Relaxed structures: PdNiIn2Bi

One point defect at a time was put into PdNiIn2Bi: In-on-Pd antisite; Bi vacancy; Ni interstitial. The perfect cell has 30 atoms. Its lattice was held, and the atoms relaxed.

PdNiIn2Bi (P3m1), relaxed in r2SCAN:
{"group": "P3m1", "cell": {"a": 4.481, "c": 5.921}, "sites": [["Bi", "1a", 0, 0, 0.662], ["In", "1b", "1/3", "2/3", 0.3331], ["In", "1c", "2/3", "1/3", 0.0015], ["Ni", "1b", "1/3", "2/3", 0.844], ["Pd", "1a", 0, 0, 0.1594]]}

A neutral In-on-Pd antisite in PdNiIn2Bi (P3m1), 30-atom cell, relaxed in r2SCAN:
{"group": "P31m", "cell": {"a": 7.762, "c": 11.843}, "sites": [["Bi", "1a", 0, 0, 0.316], ["Bi", "1a", 0, 0, 0.8351], ["Bi", "2b", "1/3", "2/3", 0.3261], ["Bi", "2b", "1/3", "2/3", 0.8348], ["In", "1a", 0, 0, 0.5741], ["In", "3c", 0, 0.3346, 0.1637], ["In", "3c", 0, 0.3528, 0.6739], ["In", "3c", 0, 0.6471, 0.489], ["In", "3c", 0, 0.6659, 0.0012], ["Ni", "3c", 0, 0.3122, 0.4342], ["Ni", "3c", 0, 0.3334, 0.9237], ["Pd", "1a", 0, 0, 0.0756], ["Pd", "2b", "1/3", "2/3", 0.0799], ["Pd", "2b", "1/3", "2/3", 0.5804]]}

A neutral In-on-Pd antisite in PdNiIn2Bi (P3m1), 30-atom cell, relaxed in PBEsol:
{"group": "P31m", "cell": {"a": 7.726, "c": 11.718}, "sites": [["Bi", "1a", 0, 0, 0.316], ["Bi", "1a", 0, 0, 0.8347], ["Bi", "2b", "1/3", "2/3", 0.325], ["Bi", "2b", "1/3", "2/3", 0.8336], ["In", "1a", 0, 0, 0.5749], ["In", "3c", 0, 0.3351, 0.1654], ["In", "3c", 0, 0.3532, 0.6744], ["In", "3c", 0, 0.6489, 0.4882], ["In", "3c", 0, 0.6662, 0.0009], ["Ni", "3c", 0, 0.3144, 0.4344], ["Ni", "3c", 0, 0.3334, 0.9272], ["Pd", "1a", 0, 0, 0.0751], ["Pd", "2b", "1/3", "2/3", 0.0776], ["Pd", "2b", "1/3", "2/3", 0.5775]]}

A neutral Bi vacancy in PdNiIn2Bi (P3m1), 30-atom cell, relaxed in r2SCAN:
{"group": "P31m", "cell": {"a": 7.762, "c": 11.843}, "sites": [["Bi", "1a", 0, 0, 0.3257], ["Bi", "2b", "1/3", "2/3", 0.3333], ["Bi", "2b", "1/3", "2/3", 0.8247], ["In", "3c", 0, 0.2948, 0.6878], ["In", "3c", 0, 0.343, 0.1582], ["In", "3c", 0, 0.6581, 0.5062], ["In", "3c", 0, 0.6923, 0.9779], ["Ni", "3c", 0, 0.3287, 0.4399], ["Ni", "3c", 0, 0.3553, 0.9233], ["Pd", "1a", 0, 0, 0.078], ["Pd", "1a", 0, 0, 0.5676], ["Pd", "2b", "1/3", "2/3", 0.0671], ["Pd", "2b", "1/3", "2/3", 0.5845]]}

A neutral Bi vacancy in PdNiIn2Bi (P3m1), 30-atom cell, relaxed in PBEsol:
{"group": "P31m", "cell": {"a": 7.726, "c": 11.718}, "sites": [["Bi", "1a", 0, 0, 0.3244], ["Bi", "2b", "1/3", "2/3", 0.3319], ["Bi", "2b", "1/3", "2/3", 0.8235], ["In", "3c", 0, 0.2936, 0.6888], ["In", "3c", 0, 0.3423, 0.1593], ["In", "3c", 0, 0.6585, 0.506], ["In", "3c", 0, 0.6911, 0.9777], ["Ni", "3c", 0, 0.3294, 0.4424], ["Ni", "3c", 0, 0.3547, 0.9246], ["Pd", "1a", 0, 0, 0.0763], ["Pd", "1a", 0, 0, 0.5657], ["Pd", "2b", "1/3", "2/3", 0.0659], ["Pd", "2b", "1/3", "2/3", 0.5827]]}

A neutral Ni interstitial in PdNiIn2Bi (P3m1), 30-atom cell, relaxed in r2SCAN:
{"group": "P31m", "cell": {"a": 7.762, "c": 11.843}, "sites": [["Bi", "3c", 0, 0.325, 0.8347], ["Bi", "3c", 0, 0.3337, 0.3299], ["In", "1a", 0, 0, 0.0085], ["In", "1a", 0, 0, 0.4877], ["In", "2b", "1/3", "2/3", 0.0015], ["In", "2b", "1/3", "2/3", 0.4992], ["In", "3c", 0, 0.6634, 0.662], ["In", "3c", 0, 0.6659, 0.1715], ["Ni", "1a", 0, 0, 0.7049], ["Ni", "3c", 0, 0.6637, 0.4126], ["Ni", "3c", 0, 0.6702, 0.9437], ["Pd", "3c", 0, 0.3338, 0.579], ["Pd", "3c", 0, 0.3341, 0.0817]]}

A neutral Ni interstitial in PdNiIn2Bi (P3m1), 30-atom cell, relaxed in PBEsol:
{"group": "P31m", "cell": {"a": 7.726, "c": 11.718}, "sites": [["Bi", "3c", 0, 0.3264, 0.8326], ["Bi", "3c", 0, 0.3353, 0.3295], ["In", "1a", 0, 0, 0.0054], ["In", "1a", 0, 0, 0.4863], ["In", "2b", "1/3", "2/3", 0.0011], ["In", "2b", "1/3", "2/3", 0.5], ["In", "3c", 0, 0.661, 0.6649], ["In", "3c", 0, 0.667, 0.1713], ["Ni", "1a", 0, 0, 0.7066], ["Ni", "3c", 0, 0.6641, 0.4206], ["Ni", "3c", 0, 0.6686, 0.9401], ["Pd", "3c", 0, 0.3303, 0.5775], ["Pd", "3c", 0, 0.3339, 0.0793]]}
